Relaxed structures: As

In pure As, a fraction x of the As atoms was replaced by P. Every composition used one cell of 8 atoms, and the atoms and the lattice relaxed.

As3P (R-3m), relaxed in PBE+D3(BJ) (VASP):
{"group": "R-3m", "cell": {"a": 7.42, "c": 9.997}, "sites": [["As", "18h", 0.0083, 0.5041, 0.769], ["P", "6c", 0, 0, 0.2235]]}

AsP (R3m), relaxed in PBE+D3(BJ) (VASP):
{"group": "R3m", "cell": {"a": 3.629, "c": 9.605}, "sites": [["As", "3a", 0, 0, 0.2303], ["P", "3a", 0, 0, 0.7697]]}

AsP3 (R-3m), relaxed in PBE+D3(BJ) (VASP):
{"group": "R-3m", "cell": {"a": 7.06, "c": 9.45}, "sites": [["As", "6c", 0, 0, 0.2378], ["P", "18h", 0.0101, 0.505, 0.2264]]}

P (R-3m), relaxed in PBE+D3(BJ) (VASP):
{"group": "R-3m", "cell": {"a": 3.426, "c": 8.804}, "sites": [["P", "6c", 0, 0, 0.2328]]}
